Hf2TaTe6 (C2/m)

Hf2TaTe6 was modelled from Hf2VTe6 (C2/m) by replacing V by Ta.

r2SCAN+D3(BJ): meta-GGA DFT (our DFT code), gave the structure
HSE06+D3(BJ): hybrid DFT (our DFT code), relaxed for itself
rVV10: plane-wave DFT (our DFT code), relaxed for itself
BEEF-vdW: plane-wave DFT (VASP), relaxed for itself

Computing times, on virtual CPUs of a shared AMD EPYC server
Method | k-points | One run
r2SCAN+D3(BJ) (our DFT code) | 8×4×8 | 1.9 min on 2 CPUs
rVV10 (our DFT code) | 8×4×8 | 2 min on 1 CPU
BEEF-vdW (VASP) | 8×4×8 | not given
r2SCAN+D3(BJ)-ATM (our DFT code) | 8×4×8 | 44 s on 2 CPUs
HSE06+D3(BJ) (our DFT code) | 8×4×8 | 66 s on 12 CPUs
One run is the wall time to compute the 9-atom cell from scratch, at fixed geometry with those k-points, plus any analysis of its bands, orbitals and charges, which differs between methods.

HSE06+D3(BJ) (our DFT code): In tests on layered crystals, this functional made a layer's own lattice about 1% too small, and put the layers about 3% too close. HSE06+D3(BJ) tends to make a metal's bands too wide and its moments too large, so a GGA is often nearer to measurement. BEEF-vdW is a GGA with nonlocal correlation for dispersion forces, fitted with surface chemistry in mind. The density of states is a broadened average over interpolated bands, and can be 20% or more from the value at the Fermi level itself.

The crystal is monoclinic (C2/m). Its primitive cell in POSCAR format:
Hf2TaTe6
1.0
0 3.8582 0
-2.941 0 7.7522
8.9145 -1.9291 0.3219
Ta Te Hf
1 6 2
Direct
0 0 0
0.1654 0.0756 0.3308
0.8346 0.9244 0.6692
0.1649 0.5861 0.3298
0.8351 0.4139 0.6702
0.4968 0.2448 0.9936
0.5032 0.7552 0.0064
0.3346 0.6696 0.6693
0.6654 0.3304 0.3307

Property | r2SCAN+D3(BJ) | HSE06+D3(BJ) | rVV10 | BEEF-vdW
Formation energy (eV/atom) | −0.753 | −0.749 | −0.556 | −0.600
Volume per atom (Å³) | 30.03 | 27.30 | 30.79 | 31.58
Bulk modulus (GPa) | 28 | n/a | 30 | n/a
Density of states at E_F (states/eV per atom) | 0.41 | 0.34 | 0.47 | 0.47
Shear modulus (GPa) | 17 | n/a | 15 | n/a
Highest phonon at Γ (cm⁻¹) | n/a | n/a | 179 | n/a

It has no band gap in r2SCAN+D3(BJ), and the states at the Fermi level are mainly Ta d, Hf d and Te p. It has none in HSE06+D3(BJ) either.

At 0 K, rVV10 finds no imaginary vibration at the zone centre.